Crystal record: ZnZrO2Br2 (P4mm)

ZnZrO2Br2 was modelled from CaZrO2Cl2 (P4mm; itself made from LaOI by substitution) by replacing Ca by Cd, then replacing Cl by Br, then replacing Cd by Zn.

PBE+D3(BJ): plane-wave DFT, gave the structure

Computing times, on virtual CPUs of a shared Intel Xeon (Granite Rapids) server
Method | k-points | One run
PBE+D3(BJ) | 7×7×3 | 7.6 s on 1 CPU
One run is the wall time to compute the 6-atom cell from scratch, at fixed geometry with those k-points, plus any analysis of its bands, orbitals and charges, which differs between methods.

A machine-learned potential finds that this structure, once disturbed, distorts and gains at least 169 meV per atom. The formation energy's elemental references include the Br2 molecule.

The crystal is tetragonal (P4mm). Its primitive cell in extended XYZ format, in Å:
6
Lattice="3.6247 0 0 0 3.6247 0 0 0 8.1545" pbc="T T T"
O 0 1.812 8.102
O 1.812 0 8.102
Br 1.812 1.812 5.439
Br 0 0 2.629
Zn 1.812 1.812 1.178
Zr 0 0 7.168

Zn has 4 Br at 2.95 and 4 O at 2.19 Å.

Band gap (eV): PBE+D3(BJ) gives 1.43
Formation energy (eV/atom): PBE+D3(BJ) gives −1.913
Volume per atom (Å³): PBE+D3(BJ) gives 17.86
Harmonic-mean electron mass (m_e): PBE+D3(BJ) gives 0.428
Highest TO phonon at Γ (cm⁻¹): PBE+D3(BJ) gives 583

In PBE+D3(BJ) the gap is indirect; the valence edge is mainly Br p; the conduction edge is mainly Zn s.

At 0 K, PBE+D3(BJ) finds it unstable, with imaginary vibration at the zone centre (down to 77i cm⁻¹).